Cubic Zn6In2N from first principles

Zn6In2N was modelled from Ni6In2N (Fm-3m) by replacing Ni by Zn.

Structure relaxed by r2SCAN in a DFT program. Relaxed separately: the hybrid HSE06 and PBEsol.

Computing times, on virtual CPUs of a shared Intel Xeon server
Method | k-points | One run
r2SCAN | 7×7×7 | 38 s on 1 CPU
PBEsol | 7×7×7 | 30 s on 1 CPU
r2SCAN+SOC | 7×7×7 | 89 s on 1 CPU
HSE06 | 7×7×7 | 85 s on 8 CPUs
HISS | 7×7×7 | 68 s on 8 CPUs
One run is the wall time to compute the 9-atom cell from scratch, at fixed geometry with those k-points, plus any analysis of its bands, orbitals and charges, which differs between methods.

The resistivity is only the part that phonons cause in a perfect, ordered crystal, by the Boltzmann equation with harmonic phonons and no thermal expansion. In tests, half of 74 compounds measured 1.1 to 2 times r2SCAN's value, or 1.2 to 2.1 times PBEsol's, in part from their defects. A quarter measured more, carbides often several times as much, and a few about a third less than was computed. HSE06 tends to make a metal's bands too wide and its moments too large, so a GGA is often nearer to measurement. The density of states is a broadened average over interpolated bands, and can be 20% or more from the value at the Fermi level itself. A review of the runs doubts the density of states from r2SCAN, PBEsol, r2SCAN+SOC, HSE06 and HISS, as the k-mesh, or the interpolation on it, may be too coarse.

The crystal is cubic (Fm-3m). Its primitive cell in POSCAR format:
Zn6In2N
1.0
0 4.1324 4.1324
4.1324 0 4.1324
4.1324 4.1324 0
N Zn In
1 6 2
Direct
0 0 0
0.7345 0.2655 0.2655
0.2655 0.7345 0.7345
0.2655 0.7345 0.2655
0.7345 0.2655 0.7345
0.2655 0.2655 0.7345
0.7345 0.7345 0.2655
0.25 0.25 0.25
0.75 0.75 0.75

Property | r2SCAN | HSE06 | PBEsol
Formation energy (eV/atom) | 0.197 | 0.213 | 0.189
Volume per atom (Å³) | 15.68 | 16.21 | 15.45
Resistivity from phonons at 300 K (mean over directions), in μΩ cm | 21.9 | n/a | 20.5
Bulk modulus (GPa) | n/a | 75 | 86
Density of states at E_F (states/eV per atom) | 0.23 | 0.22 | 0.23
Highest phonon at Γ (cm⁻¹) | n/a | 240 | 233

It has no band gap in r2SCAN. It has none in HSE06 or HISS either. With 9×9×9 k-points in place of 7×7×7, r2SCAN gives a density of states at E_F of 0.28 states/eV per atom.

At 0 K, r2SCAN finds no imaginary vibration in a supercell of 72 atoms. In r2SCAN it is unstable against its elements.